Computed properties of RuPd2Co3Si3 (Amm2)

RuPd2Co3Si3 was built from RuPd2Ni3Si3 (Amm2; itself made from PdNiSi by substitution) by replacing Ni by Co.

How was it computed?
The geometry is from r2SCAN (VASP, 450 eV cutoff) under symmetry constraints. Values from PBEsol (VASP) and the machine-learned potential PET-OMat-S follow a separate relaxation.

Computing times, on virtual CPUs of a shared Intel Xeon server
Method | k-points | One run
r2SCAN (VASP) | 9×6×6 | 5.1 min on 12 CPUs
PBEsol (VASP) | 9×6×6 | 2.5 min on 4 CPUs
revTPSS (VASP) | 9×6×6 | 9.6 min on 8 CPUs
PET-OMat-S | n/a | under 1 s on 1 CPU
One run is the wall time to compute the 9-atom cell from scratch, at fixed geometry with those k-points, plus any analysis of its bands, orbitals and charges, which differs between methods.

r2SCAN tends to overstate a metal's moments. Bulk RuPd2Co3Si3 was computed with parallel spins. At its relaxed geometry under PBEsol, one antiparallel start ends within 15 meV per magnetic atom, so the true order is left open. That test may not hold for r2SCAN, which finds much larger moments.

What does the calculation predict?
Formation energy (eV/atom): r2SCAN gives −0.430, PBEsol gives −0.511, PET-OMat-S gives −0.459
Spin moment per atom (μB): r2SCAN gives 0.42, PBEsol gives 0.23
Volume per atom (Å³): r2SCAN gives 12.43, PBEsol gives 12.09, PET-OMat-S gives 12.51
Bulk modulus (GPa): PET-OMat-S gives 201

It has no band gap in r2SCAN, and the states at the Fermi level are mainly Co d and Ru d. Local-orbital PBEsol in the program CP2K has no result, as it didn't converge within the allowed steps.

What is known of its stability?
At 0 K, PET-OMat-S finds no imaginary vibration in a supercell of 72 atoms.

Where are the atoms?
The crystal is orthorhombic, Amm2 (No. 38), with a = 3.665 Å, b = 10.054 Å, c = 6.073 Å. Its sites are Si 4d (0, 0.1597, 0.492), 2b (1/2, 0, 0.015); Co 4d (0, 0.1263, 0.119), 2a (0, 0, 0.762); Ru 2b (1/2, 0, 0.407); Pd 4e (1/2, 0.2950, 0.297).